Relaxed structures from a DFT study of Au on Si's site in Si2ON2 (Cmc21)

They can include metastable forms and reference structures, such as a clean host or a free molecule. Learned potentials proposed many of the starting structures, and made any amorphous part.

A periodic cell (AuN64O32Si63, charge -5), relaxed in r2SCAN:
160
Lattice="-8.8846 0 9.712 8.8846 0 9.712 -8.8846 11.0019 0" pbc="T T T"
N -6.285 7.505 0.734
O -1.054 2.757 2.312
Si -2.655 2.083 2.409
Si -1.483 4.375 2.43
Si -6 7.446 2.423
Si -10.446 10.225 2.428
Si -7.32 10.185 2.374
O -4.432 7.137 2.71
O -8.893 9.889 2.773
N -2.052 0.632 3.242
N 1.998 0.663 3.204
N -2.945 3.668 3.214
N -6.927 6.185 3.181
N -6.422 8.912 3.219
Si -1.597 0.842 4.846
Si 1.567 0.816 4.834
Si -1.546 6.305 4.786
Si -11.733 9.089 4.847
Si -6 3.587 4.893
Si -2.976 3.638 4.872
Si -7.303 6.333 4.852
Si -6.013 9.074 4.853
O -0.007 1.115 5.128
O -8.875 6.685 5.098
O -4.428 9.376 5.098
O -4.495 3.964 5.381
N -6.345 2.076 5.585
N -2.491 2.108 5.61
N 2.468 2.068 5.622
N -6.985 4.823 5.602
N -1.936 4.828 5.611
N -6.378 7.564 5.626
N -2.458 7.561 5.599
N -10.835 10.326 5.638
N -6.92 10.32 5.634
Si -6.039 1.892 7.308
Si -2.867 1.945 7.274
Si 2.854 1.924 7.28
Si -7.293 4.663 7.294
Si -1.556 4.68 7.265
Si 1.592 4.678 7.283
Si -11.734 7.419 7.29
Si -6 7.416 7.29
Si -2.84 7.423 7.268
Si -10.453 10.184 7.295
Si -7.3 10.179 7.295
O -4.421 1.644 7.536
O 4.424 1.608 7.473
O -8.879 4.371 7.513
O 0.018 4.366 7.523
O -4.421 7.097 7.515
O -8.874 9.858 7.545
N -6.975 0.694 7.855
N -1.928 0.696 8.045
N -2.44 3.434 8.048
N 2.475 3.417 8.047
N -6.338 3.466 8.024
N -10.821 6.175 8.042
N -6.936 6.193 8.042
N -1.92 6.184 8.04
N 1.981 6.17 8.039
N -11.351 8.924 8.045
N -6.376 8.932 8.043
N -2.492 8.924 8.027
N 1.947 0.683 8.061
Si -1.569 0.833 9.719
Si 1.6 0.846 9.741
Si 7.361 0.91 9.704
Si 5.993 3.55 9.685
Si -5.974 3.557 9.722
Si -2.851 3.603 9.706
Si 2.888 3.584 9.714
Si -10.457 6.274 9.742
Si -7.309 6.321 9.721
Si -1.524 6.333 9.704
Si 1.629 6.322 9.719
Si -14.928 9.116 9.728
Si -11.752 9.058 9.718
Si -6 9.079 9.715
Si -2.829 9.102 9.708
Au -8.244 1.322 9.892
O -4.39 4.036 9.898
O 4.429 4.03 9.86
O -8.881 6.673 9.927
O 0.048 6.657 9.945
O -13.308 9.393 9.914
O -4.425 9.364 9.939
O 0.013 1.159 9.972
N 6.111 1.99 10.336
N -10.806 4.767 10.444
N -6.217 2.117 10.478
N -2.501 2.079 10.472
N 2.539 2.078 10.486
N -6.899 4.843 10.473
N -1.874 4.815 10.466
N 1.926 4.793 10.47
N -11.379 7.548 10.466
N -6.377 7.575 10.466
N -2.443 7.573 10.452
N -15.864 10.181 10.505
N -10.805 10.312 10.461
N -6.917 10.326 10.472
N -1.955 10.329 10.475
Si -6.012 1.916 12.094
Si -1.525 4.667 12.142
Si -5.944 7.434 12.128
Si -2.796 7.442 12.124
Si -10.433 10.165 12.136
Si -2.877 1.923 12.15
Si 3.001 1.919 12.169
Si -7.254 4.706 12.151
Si 1.621 4.66 12.156
Si -11.726 7.366 12.151
Si -7.266 10.196 12.157
O -4.367 7.119 12.329
O 4.536 1.585 12.386
O 0.041 4.325 12.411
O -8.849 9.864 12.375
O -4.422 1.622 12.486
O -8.802 4.798 12.504
N -1.916 0.683 12.876
N 1.985 0.701 12.898
N -6.404 3.423 12.918
N -2.47 3.44 12.891
N 2.572 3.45 12.91
N -10.826 6.147 12.87
N -6.757 6.184 12.93
N -1.898 6.181 12.887
N -11.359 8.924 12.878
N -6.332 8.938 12.874
N -2.45 8.922 12.902
Si -11.733 9.062 14.55
Si -1.55 0.819 14.557
Si 1.612 0.819 14.596
Si -6.021 3.561 14.563
Si -2.859 3.572 14.564
Si -7.272 6.323 14.554
Si -1.557 6.334 14.567
Si -6.007 9.068 14.564
O 0.019 1.157 14.77
O -4.436 3.885 14.809
O -8.849 6.649 14.788
O -4.426 9.385 14.802
N -2.488 2.061 15.299
N -6.913 4.818 15.333
N -1.933 4.823 15.312
N -6.354 7.554 15.324
N -2.483 7.569 15.323
N -10.821 10.312 15.294
N -6.975 10.262 15.264
Si -2.87 1.898 16.984
Si -1.571 4.664 16.999
Si -6.002 7.445 17.004
Si -10.436 10.169 16.982
Si -7.308 10.215 17.008
O -4.422 7.096 17.227
O -8.886 9.764 17.159
N -2.006 0.637 17.709
N -2.522 3.431 17.698
N -6.38 8.927 17.743

A periodic cell (AuN64O32Si63, charge -4, atomic moments summing to 0.8 μB), relaxed in r2SCAN:
160
Lattice="-8.8846 0 9.712 8.8846 0 9.712 -8.8846 11.0019 0" pbc="T T T"
N -6.297 7.532 0.746
O -0.968 2.68 2.101
Si -2.625 2.025 2.358
Si -1.41 4.33 2.368
Si -5.987 7.448 2.43
Si -10.425 10.193 2.426
Si -7.3 10.191 2.385
O -4.424 7.105 2.706
O -8.872 9.872 2.768
N -2.017 0.618 3.223
N 1.98 0.688 3.203
N -2.757 3.562 3.218
N -6.925 6.195 3.187
N -6.387 8.929 3.216
Si -1.598 0.821 4.849
Si 1.563 0.834 4.841
Si -1.542 6.273 4.77
Si -11.729 9.072 4.844
Si -5.993 3.598 4.896
Si -2.931 3.597 4.871
Si -7.299 6.347 4.857
Si -6.003 9.088 4.859
O -0.014 1.128 5.127
O -8.876 6.681 5.096
O -4.415 9.374 5.104
O -4.463 3.959 5.301
N -6.365 2.099 5.618
N -2.523 2.063 5.618
N 2.464 2.086 5.626
N -6.96 4.842 5.614
N -1.915 4.796 5.608
N -2.465 7.527 5.584
N -6.383 7.584 5.631
N -10.818 10.302 5.628
N -6.912 10.338 5.633
Si -6.082 1.919 7.342
Si -2.905 1.912 7.285
Si 2.855 1.935 7.284
Si -7.289 4.69 7.301
Si -1.552 4.656 7.266
Si 1.596 4.696 7.293
Si -11.742 7.409 7.284
Si -6.001 7.434 7.294
Si -2.845 7.396 7.255
Si -10.45 10.167 7.292
Si -7.295 10.191 7.295
O 4.426 1.598 7.465
O -8.869 4.366 7.519
O 0.024 4.358 7.534
O -4.427 7.088 7.513
O -8.868 9.863 7.545
O -4.47 1.603 7.559
N -7.125 0.77 7.914
N -1.95 0.673 8.043
N -2.462 3.412 8.038
N 2.491 3.436 8.05
N -6.336 3.494 8.045
N -10.826 6.161 8.029
N -1.925 6.162 8.035
N -11.351 8.909 8.041
N -2.492 8.902 8.014
N -6.362 8.952 8.048
N 1.948 0.697 8.062
N -6.941 6.216 8.051
N 1.969 6.197 8.05
Si -1.568 0.815 9.713
Si 1.601 0.858 9.741
Si 7.315 0.858 9.651
Si -5.965 3.595 9.738
Si -2.842 3.585 9.704
Si 2.894 3.596 9.717
Si -10.456 6.267 9.726
Si -1.524 6.318 9.698
Si 1.625 6.339 9.731
Si -7.306 6.351 9.731
Si -11.754 9.043 9.716
Si -14.929 9.14 9.747
Si -5.988 9.101 9.721
Si -2.823 9.078 9.697
Au -8.265 1.411 9.902
O -4.379 4.021 9.924
O 4.446 4.019 9.87
O -8.884 6.671 9.934
O -13.307 9.399 9.935
O -4.408 9.385 9.944
O 0.011 1.155 9.964
O 0.041 6.66 9.952
N 6.105 1.952 10.285
N -10.779 4.74 10.413
N -2.453 7.555 10.446
N -2.499 2.061 10.463
N 2.538 2.092 10.487
N -6.274 2.157 10.493
N -1.863 4.798 10.458
N 1.943 4.811 10.477
N -6.882 4.877 10.489
N -11.39 7.525 10.453
N -6.379 7.604 10.48
N -15.874 10.227 10.504
N -10.794 10.29 10.453
N -6.902 10.347 10.481
N -1.908 10.304 10.454
Si -6.006 1.931 12.107
Si -2.872 1.907 12.139
Si -1.52 4.654 12.136
Si -11.715 7.335 12.141
Si -2.802 7.427 12.12
Si -5.95 7.462 12.144
Si -10.429 10.144 12.128
Si 3.014 1.932 12.164
Si -7.214 4.724 12.169
Si 1.626 4.67 12.16
Si -7.26 10.213 12.163
O -4.375 7.13 12.338
O 4.559 1.61 12.361
O 0.048 4.326 12.413
O -8.841 9.874 12.38
O -4.422 1.604 12.454
O -8.766 4.718 12.535
N -10.808 6.106 12.845
N -1.924 0.661 12.865
N 2.008 0.715 12.909
N -6.354 3.446 12.927
N -2.467 3.424 12.881
N 2.581 3.457 12.914
N -6.769 6.212 12.943
N -1.902 6.167 12.88
N -11.349 8.895 12.867
N -2.445 8.911 12.894
N -6.334 8.962 12.899
Si -1.547 0.799 14.539
Si -11.728 9.033 14.536
Si 1.615 0.844 14.597
Si -6.003 3.58 14.581
Si -2.848 3.559 14.555
Si -7.272 6.344 14.572
Si -1.554 6.322 14.559
Si -6.002 9.097 14.588
O 0.018 1.151 14.758
O -4.416 3.883 14.831
O -8.855 6.642 14.79
O -4.416 9.391 14.807
N -2.488 2.038 15.281
N -6.896 4.84 15.345
N -1.911 4.804 15.298
N -6.373 7.59 15.344
N -2.493 7.55 15.314
N -10.805 10.284 15.273
N -6.935 10.317 15.318
Si -2.874 1.887 16.957
Si -1.561 4.656 16.985
Si -6.01 7.475 17.021
Si -10.441 10.135 16.955
Si -7.332 10.24 17.039
O -4.434 7.11 17.233
O -8.891 9.748 17.174
N -1.995 0.617 17.676
N -2.509 3.411 17.678
N -6.372 8.972 17.759
Si -2.886 3.536 19.369

A periodic cell (AuN32O16Si31, charge -3), relaxed in r2SCAN:
80
Lattice="8.8846 -5.5009 0 -8.8846 -5.5009 0 0 -5.5009 -9.712" pbc="T T T"
Si 2.95 -12.999 -9.688
Si -2.931 -12.928 -9.694
Si -1.578 -10.162 -9.686
Si 1.604 -10.245 -9.683
Si 2.812 -7.45 -9.696
Si -2.826 -7.33 -9.698
O 4.498 -12.43 -9.567
O -4.497 -12.557 -9.485
Au 0.836 -15.68 -9.441
O 0.015 -9.9 -9.442
N 1.96 -11.753 -8.943
N -2.001 -11.665 -8.937
N 6.985 -11.604 -8.939
N -6.049 -8.951 -8.921
N 2.565 -9.027 -8.948
N 6.18 -8.96 -8.935
N -2.478 -8.883 -8.936
N 1.823 -6.405 -8.883
Si 1.59 -11.904 -7.279
Si -1.564 -11.833 -7.285
Si -5.918 -9.128 -7.301
Si -2.831 -9.053 -7.255
Si 2.847 -9.12 -7.255
Si 5.956 -9.078 -7.265
Si 1.562 -6.359 -7.259
Si -1.542 -6.277 -7.284
O -0.002 -12.198 -7.047
O 4.411 -9.413 -6.893
O -0.012 -6.621 -6.856
O -4.353 -9.421 -6.849
N -2.508 -13.058 -6.522
N 2.501 -13.137 -6.509
N -6.83 -10.381 -6.492
N 1.935 -10.381 -6.52
N -1.869 -10.3 -6.531
N 6.923 -10.287 -6.505
N 2.467 -7.627 -6.489
N -2.478 -7.532 -6.519
Si -6.024 -7.492 -4.855
Si -2.866 -7.414 -4.851
Si 1.619 -4.735 -4.855
Si -1.531 -10.164 -4.846
Si 1.614 -10.228 -4.822
Si 2.886 -7.474 -4.843
Si 6.033 -7.412 -4.845
Si -1.555 -4.666 -4.846
O 0.038 -9.853 -4.594
O -4.446 -7.141 -4.602
O 4.459 -7.1 -4.609
O 0.032 -4.398 -4.63
N 1.911 -11.783 -4.151
N -1.943 -11.664 -4.101
N -6.375 -8.993 -4.08
N 2.568 -8.982 -4.119
N -2.459 -8.917 -4.098
N 6.443 -8.907 -4.077
N -1.977 -6.158 -4.078
N 1.965 -6.235 -4.075
Si 2.86 -9.152 -2.398
Si -2.86 -9.087 -2.422
Si 1.592 -6.391 -2.4
Si -7.299 -6.343 -2.435
Si -1.587 -6.331 -2.404
Si 7.341 -6.317 -2.416
Si -2.847 -3.555 -2.402
Si 2.863 -3.618 -2.406
O 0.003 -12.248 -2.27
O -4.436 -9.429 -2.215
O 4.48 -9.376 -2.196
O -0.009 -6.628 -2.232
N 1.952 -10.377 -1.849
N -1.962 -10.334 -1.68
N -6.412 -7.632 -1.666
N -2.558 -7.55 -1.675
N 2.52 -7.608 -1.663
N 6.438 -7.565 -1.653
N 1.958 -4.873 -1.651
N -1.934 -4.812 -1.649
O -0.431 -8.677 -0.214
Si -1.459 -9.966 -0.019

A periodic cell (AuN32O16Si31, charge +2, atomic moments summing to 0.7 μB), relaxed in r2SCAN:
80
Lattice="8.8846 -5.5009 0 -8.8846 -5.5009 0 0 -5.5009 -9.712" pbc="T T T"
Au -8.093 -10.662 -9.667
Si 1.57 -10.181 -9.654
Si 2.861 -7.519 -9.687
O -4.518 -12.451 -9.588
O 4.634 -12.365 -9.418
O 0.008 -9.873 -9.405
N 2.776 -14.361 -9.154
N 7.199 -11.592 -9.051
N -1.982 -11.7 -9.004
N -2.446 -8.897 -9.022
N 6.048 -8.942 -9.01
N 1.971 -11.688 -8.912
N 2.626 -9.053 -8.917
N 1.833 -6.564 -8.805
Si -2.817 -9.061 -7.355
Si -1.607 -11.851 -7.331
Si 1.529 -11.86 -7.26
Si -5.964 -9.15 -7.335
Si 5.905 -9.069 -7.303
Si -1.533 -6.262 -7.305
Si 2.852 -9.148 -7.202
Si 1.565 -6.436 -7.157
O -0.035 -12.214 -7.068
O -4.397 -9.432 -7.138
O 4.398 -9.457 -6.858
O -0.018 -6.588 -6.837
N -2.59 -13.052 -6.576
N 2.497 -13.143 -6.602
N -1.904 -10.307 -6.602
N 6.907 -10.274 -6.591
N -2.505 -7.526 -6.631
N -6.887 -10.346 -6.531
N 1.918 -10.377 -6.447
N 2.426 -7.683 -6.376
Si -5.973 -7.399 -4.96
Si -1.581 -10.194 -4.926
Si -2.831 -7.425 -4.944
Si 5.948 -7.446 -4.896
Si -1.632 -4.668 -4.909
Si 1.492 -4.65 -4.876
Si 1.542 -10.183 -4.763
Si 2.817 -7.46 -4.73
O -4.424 -7.186 -4.683
O -0.061 -4.314 -4.677
O -0.027 -9.913 -4.557
O 4.389 -7.172 -4.529
N -2.006 -11.694 -4.189
N -2.478 -8.927 -4.199
N 1.971 -11.72 -4.132
N 6.348 -8.945 -4.124
N -1.954 -6.185 -4.15
N 1.947 -6.109 -4.075
N -6.677 -8.75 -3.973
N 2.385 -8.952 -3.854
Si -7.485 -7.178 -2.877
Si -2.884 -9.086 -2.55
Si -1.573 -6.371 -2.472
Si 7.232 -6.345 -2.531
O -0.053 -12.28 -2.377
O -4.456 -9.495 -2.384
Si 1.543 -6.294 -2.412
Si 2.882 -3.665 -2.382
Si -2.836 -3.615 -2.443
Si 2.98 -8.922 -2.229
O 0.002 -6.728 -2.217
O -4.41 -3.97 -2.112
N -2.057 -10.37 -1.768
N -2.562 -7.59 -1.74
N 6.393 -7.59 -1.716
N 2.682 -7.359 -1.663
N -1.886 -4.844 -1.712
N -6.434 -7.667 -1.645
N 1.889 -4.813 -1.627
N 2.435 -9.662 -0.439
Si -1.754 -9.978 -0.118
O -0.396 -9.09 -0.133
Si -2.968 -7.387 -0.063
Si 3.081 -7.169 -0.007
Si -1.554 -4.696 -0.03
Si -2.717 -1.867 -0.038

A periodic cell (AuN32O16Si31, charge +2, atomic moments summing to 0.8 μB), relaxed in r2SCAN:
80
Lattice="8.8846 -5.5009 0 -8.8846 -5.5009 0 0 -5.5009 -9.712" pbc="T T T"
Si -2.957 -12.859 -9.695
Si -1.562 -10.187 -9.682
Si -2.827 -7.434 -9.69
Si 7.122 -10.107 -9.587
O 4.466 -12.609 -9.534
O -4.532 -12.46 -9.504
O 0.017 -9.88 -9.435
O -0.33 -14.99 -8.955
N 1.948 -11.73 -8.986
N -6.203 -8.953 -8.984
N 2.512 -8.98 -8.984
N 1.722 -6.445 -9.009
N -1.979 -11.68 -8.923
N 6.909 -11.666 -8.91
N -2.467 -8.929 -8.925
N 6.119 -8.897 -8.925
Si 1.562 -11.886 -7.304
Si -1.571 -11.839 -7.259
Si -5.981 -9.139 -7.277
Si -2.842 -9.089 -7.253
Si 2.833 -9.113 -7.278
Si 1.495 -6.383 -7.268
Si 5.932 -9.046 -7.214
Si -1.629 -6.312 -7.235
O -0.003 -12.217 -7.062
O -4.416 -9.466 -7.036
O -0.063 -6.642 -6.961
O 4.381 -9.412 -6.934
N 2.522 -13.117 -6.567
N -6.943 -10.369 -6.585
N 1.899 -10.36 -6.567
N -2.519 -13.047 -6.489
N -1.901 -10.315 -6.497
N 6.877 -10.301 -6.502
N -2.53 -7.571 -6.5
N 2.459 -7.598 -6.549
Si 1.578 -10.216 -4.889
Si -5.979 -7.489 -4.902
Si 2.884 -7.446 -4.888
Si 1.566 -4.72 -4.895
Si -1.542 -10.154 -4.822
Si -2.863 -7.417 -4.822
Si 6.032 -7.39 -4.81
Si -1.572 -4.659 -4.845
O 0.012 -4.353 -4.653
O 0.036 -9.854 -4.552
O -4.441 -7.119 -4.578
O 4.442 -7.099 -4.592
N 1.929 -11.766 -4.186
N -6.349 -9.009 -4.154
N 2.562 -8.99 -4.155
N -2.461 -8.915 -4.062
N 6.446 -8.894 -4.073
N -1.949 -6.162 -4.08
N 1.919 -6.236 -4.135
N -1.932 -11.649 -4.041
Si 3.015 -9.073 -2.514
Si -7.259 -6.457 -2.533
Si 1.534 -6.389 -2.47
Si 2.904 -3.69 -2.487
Si -2.86 -9.058 -2.4
Si -1.582 -6.334 -2.409
Si 7.341 -6.261 -2.373
Si -2.749 -3.548 -2.405
O -4.419 -9.474 -2.176
O 4.551 -9.333 -2.165
O -0.019 -6.729 -2.176
O 0.065 -11.974 -2.126
N 2.261 -10.49 -1.82
N -6.393 -7.681 -1.735
N 2.462 -7.654 -1.708
N 1.948 -4.893 -1.704
N -1.912 -10.262 -1.582
N 6.499 -7.552 -1.63
N -2.548 -7.541 -1.644
N -1.887 -4.815 -1.649
Au 1.243 -10.147 -0.166
Si 2.902 -7.424 -0.055
Si 2.863 -1.993 -0.071
Si 1.559 -4.73 -0.035

A periodic cell (AuN64O32Si63, charge +2, atomic moments summing to 0.8 μB), relaxed in r2SCAN:
160
Lattice="-8.8846 0 9.712 8.8846 0 9.712 -8.8846 11.0019 0" pbc="T T T"
N -6.387 7.538 0.728
Si -1.587 4.678 2.418
Si -6.019 7.399 2.429
Si -7.364 10.121 2.445
Si -2.956 1.952 2.464
O -4.447 7.095 2.649
O -8.936 9.861 2.706
N 1.945 0.637 3.137
N -2.001 0.699 3.174
N -2.534 3.457 3.18
N -6.958 6.168 3.161
N -6.405 8.905 3.175
Si -1.578 0.839 4.836
Si 1.569 0.8 4.826
Si -6.021 3.571 4.808
Si -7.323 6.314 4.838
Si -1.571 6.349 4.84
Si -6.008 9.057 4.849
Si -2.876 3.603 4.856
Si -11.764 9.087 4.855
O 0.002 1.143 5.044
O -4.458 3.899 5.099
O -8.886 6.65 5.098
O -4.444 9.409 5.097
N -6.352 2.032 5.545
N 2.506 2.035 5.574
N -2.461 2.1 5.602
N -6.967 4.787 5.579
N -1.957 4.847 5.603
N -6.37 7.537 5.588
N -2.485 7.591 5.606
N -10.844 10.338 5.599
N -6.955 10.292 5.58
Si -5.908 1.934 7.187
Si -7.35 4.647 7.245
Si 1.567 4.64 7.241
Si -2.785 1.949 7.275
Si 2.866 1.89 7.253
Si -1.564 4.705 7.269
Si -11.739 7.429 7.278
Si -6.007 7.397 7.264
Si -2.86 7.441 7.274
Si -7.321 10.149 7.257
Si -10.456 10.175 7.267
Si -1.577 10.218 7.312
O 4.441 1.578 7.514
O -4.366 1.671 7.513
O -8.911 4.319 7.52
O -0.001 4.354 7.504
O -4.43 7.108 7.524
O -8.891 9.825 7.503
N -6.662 0.532 7.871
N -1.912 0.687 8.031
N 1.936 0.658 8.01
N -6.442 3.362 8.003
N 2.478 3.4 8.004
N -2.452 3.452 8.038
N -6.933 6.139 8.009
N 1.954 6.147 8.005
N -10.818 6.192 8.035
N -1.937 6.204 8.034
N -11.394 8.947 8.028
N -6.399 8.905 8.007
N -2.472 8.949 8.044
Au -7.635 0.851 9.56
Si -14.87 9.009 9.633
Si -1.564 0.833 9.71
Si 1.571 0.807 9.685
Si -6.001 3.595 9.659
Si -2.845 3.585 9.702
Si 2.831 3.57 9.678
Si 5.927 3.639 9.705
Si -10.468 6.339 9.709
Si -7.327 6.308 9.681
Si -1.582 6.343 9.708
Si 1.541 6.297 9.667
Si -11.754 9.095 9.699
Si -6.029 9.054 9.679
Si -2.889 9.072 9.71
Si 7.121 0.88 9.798
O -4.434 3.919 9.891
O 4.369 4.015 9.922
O -8.891 6.643 9.945
O -0.005 6.679 9.936
O -13.346 9.433 9.912
O -4.46 9.395 9.925
O 0.007 1.151 9.956
N -6.227 2.07 10.447
N 2.507 2.053 10.436
N -6.964 4.784 10.424
N 1.883 4.799 10.436
N -6.383 7.535 10.426
N -15.981 10.069 10.424
N -6.956 10.294 10.432
O -9.226 1.482 10.453
N -2.492 2.079 10.465
N 6.133 2.096 10.469
N -10.86 4.828 10.461
N -1.952 4.836 10.465
N -11.395 7.588 10.459
N -2.504 7.576 10.466
N -10.846 10.334 10.467
N -1.987 10.328 10.473
Si -2.855 1.925 12.141
Si 2.83 1.908 12.118
Si -7.331 4.636 12.105
Si -1.592 4.684 12.141
Si 1.536 4.664 12.12
Si -11.755 7.436 12.136
Si -6.019 7.385 12.097
Si -2.886 7.423 12.138
Si -7.329 10.142 12.101
Si -10.46 10.174 12.138
Si -1.623 10.186 12.149
Si -5.998 1.883 12.151
O -4.427 1.57 12.384
O -8.903 4.326 12.36
O -0.025 4.338 12.38
O -4.452 7.064 12.363
O -8.896 9.813 12.364
O 4.381 1.589 12.466
N -6.955 6.147 12.847
N -6.381 8.904 12.838
N -1.924 0.69 12.9
N 1.899 0.662 12.85
N -6.398 3.397 12.869
N -2.515 3.44 12.89
N 2.473 3.427 12.857
N -10.825 6.195 12.881
N -1.947 6.194 12.892
N -11.399 8.948 12.897
N -2.537 8.939 12.89
Si 1.562 0.798 14.521
Si -6.016 3.553 14.543
Si -7.319 6.296 14.519
Si -6 9.026 14.499
Si -1.561 0.844 14.575
Si -2.876 3.585 14.565
Si -1.577 6.338 14.563
Si -11.751 9.099 14.574
O 0.014 1.157 14.841
O -4.452 3.889 14.803
O -8.878 6.652 14.795
O -4.456 9.402 14.812
N -6.981 10.248 15.232
N -2.484 2.083 15.333
N -6.956 4.789 15.283
N -1.961 4.832 15.319
N -6.359 7.518 15.266
N -2.492 7.584 15.32
N -10.825 10.344 15.349
Si -5.985 7.346 16.929
Si -7.284 10.066 16.891
Si -2.881 1.95 16.999
Si -1.596 4.68 16.991
O -4.423 7.066 17.226
O -8.852 9.996 17.289
N -6.391 8.852 17.687
N -1.932 0.731 17.803
N -2.545 3.461 17.756

A periodic cell (AuN32O16Si31, charge +2, atomic moments summing to 0.7 μB), relaxed in r2SCAN:
80
Lattice="8.8846 -5.5009 0 -8.8846 -5.5009 0 0 -5.5009 -9.712" pbc="T T T"
Si -1.558 -10.253 -9.663
Si -2.74 -7.432 -9.71
Au 1.178 -14.705 -9.581
O -0.699 -14.58 -9.628
O -4.492 -12.469 -9.526
O 4.654 -12.297 -9.541
O 0.015 -9.923 -9.385
N -6.985 -11.828 -9.175
N 1.968 -11.771 -8.989
N 7.091 -11.674 -9
N 2.559 -9.056 -8.954
N -5.816 -8.825 -8.981
N -1.97 -11.762 -8.927
N -2.471 -8.959 -8.947
N 5.906 -9.014 -8.943
Si 1.606 -6.221 -7.389
Si -1.595 -11.9 -7.257
Si 1.542 -11.869 -7.283
Si -2.756 -9.077 -7.252
Si 2.806 -9.142 -7.251
Si -5.801 -8.981 -7.279
Si -1.528 -6.283 -7.314
Si 5.845 -9.117 -7.234
O -0.019 -12.296 -7.063
O 0.067 -6.523 -7.087
O 4.322 -9.467 -6.782
O -4.298 -9.351 -6.824
N -6.825 -10.248 -6.66
N 2.532 -7.5 -6.675
N 6.889 -10.312 -6.555
N 2.546 -13.012 -6.489
N -1.857 -10.355 -6.533
N 1.811 -10.33 -6.493
N -2.37 -7.558 -6.538
N 6.245 -7.58 -6.495
Si 2.726 -7.38 -5.001
Si 1.605 -4.594 -4.984
Si -2.814 -7.412 -4.878
Si -1.527 -4.705 -4.9
Si -1.61 -10.21 -4.846
Si 1.515 -10.19 -4.781
Si 6 -7.51 -4.805
Si -5.954 -7.349 -4.807
O 0.036 -4.311 -4.787
O -4.378 -7.043 -4.616
O -0.05 -9.965 -4.475
O 4.327 -7.436 -4.272
N -6.396 -8.888 -4.15
N 2.381 -8.847 -4.164
N 1.955 -6.106 -4.192
N -2.087 -11.697 -4.1
N 6.494 -8.976 -4.084
N -2.512 -8.939 -4.13
N -1.854 -6.206 -4.104
N 2.043 -11.6 -3.909
Si 3.489 -8.472 -2.926
Si -2.94 -9.094 -2.48
Si 1.587 -6.333 -2.495
Si 2.823 -3.648 -2.499
Si -1.517 -6.434 -2.426
Si 7.212 -6.338 -2.441
Si -2.696 -3.683 -2.415
O -0.072 -12.088 -2.278
O 4.55 -9.482 -2.314
Si -7.378 -6.471 -2.301
O -4.505 -9.441 -2.243
O 0.066 -6.818 -2.217
N 2.756 -7.442 -1.786
N -2.15 -10.396 -1.693
N -6.415 -7.688 -1.672
N 6.458 -7.666 -1.669
N -2.538 -7.612 -1.68
N 1.865 -4.834 -1.712
N -1.845 -4.922 -1.639
N -7.403 -5.577 -0.455
Si 3.145 -7.312 -0.055
Si 2.959 -2.119 -0.054
Si -2.937 -7.451 0.001
Si 1.56 -4.752 -0.017
Si 6.978 -4.623 -0.024

A periodic cell (AuN32O16Si31, charge +2, net moment 1 μB), relaxed in HSE06:
80
Lattice="8.8846 -5.5009 0 -8.8846 -5.5009 0 0 -5.5009 -9.712" pbc="T T T"
Si -2.946 -12.836 -9.695
Si -1.553 -10.159 -9.684
Si -2.825 -7.412 -9.696
O 4.458 -12.631 -9.556
Si 7.14 -10.081 -9.586
O -4.53 -12.457 -9.512
O 0.029 -9.873 -9.457
O -0.283 -15.033 -8.965
N 1.944 -11.738 -8.994
N -6.21 -8.973 -8.998
N 2.516 -8.976 -8.99
N 1.735 -6.429 -9.023
N -2.723 -14.363 -8.919
N -1.989 -11.644 -8.923
N 6.882 -11.63 -8.911
N -2.444 -8.896 -8.926
Si 1.56 -11.882 -7.312
Si -1.574 -11.807 -7.26
Si -5.979 -9.142 -7.268
Si -2.835 -9.062 -7.261
Si 2.845 -9.114 -7.289
Si 1.493 -6.384 -7.261
Si 5.947 -9.017 -7.214
Si -1.637 -6.284 -7.239
O -0.006 -12.184 -7.069
O -4.413 -9.443 -7.073
O 4.394 -9.388 -6.951
O -0.066 -6.637 -7.001
N 2.501 -13.128 -6.572
N -6.932 -10.378 -6.583
N 1.927 -10.368 -6.571
N 2.451 -7.605 -6.555
N -2.516 -13.017 -6.487
N -1.903 -10.288 -6.496
N 6.887 -10.273 -6.504
N -2.533 -7.546 -6.503
Si 1.586 -10.216 -4.9
Si -5.985 -7.494 -4.911
Si 2.892 -7.444 -4.898
Si 1.567 -4.724 -4.894
Si -1.534 -10.127 -4.826
Si -2.866 -7.394 -4.827
Si 6.038 -7.363 -4.811
Si -1.57 -4.636 -4.849
O 0.018 -4.364 -4.65
O 0.049 -9.843 -4.574
O -4.45 -7.125 -4.593
O 4.444 -7.096 -4.595
N 1.921 -11.77 -4.196
N -6.348 -9.009 -4.156
N 2.572 -8.991 -4.162
N -2.435 -8.881 -4.058
N 6.47 -8.86 -4.073
N 1.926 -6.24 -4.14
N -1.979 -6.127 -4.079
N -1.935 -11.615 -4.037
Si -7.259 -6.479 -2.555
Si 3.041 -9.05 -2.537
Si 1.527 -6.388 -2.479
Si 2.922 -3.697 -2.494
Si -2.843 -9.031 -2.399
Si -1.592 -6.303 -2.416
Si 7.346 -6.229 -2.373
Si -2.734 -3.518 -2.41
O -4.399 -9.459 -2.194
O 4.564 -9.302 -2.167
O -0.028 -6.697 -2.198
O 0.08 -11.922 -2.114
N 2.297 -10.5 -1.818
N -6.388 -7.682 -1.744
N 2.427 -7.675 -1.707
N 1.975 -4.905 -1.705
N -1.892 -10.231 -1.581
N -2.548 -7.512 -1.644
N 6.514 -7.524 -1.631
N -1.889 -4.789 -1.647
Au 1.244 -10.166 -0.221
Si 2.895 -7.416 -0.067
Si 2.881 -2.01 -0.083
Si 1.568 -4.73 -0.04
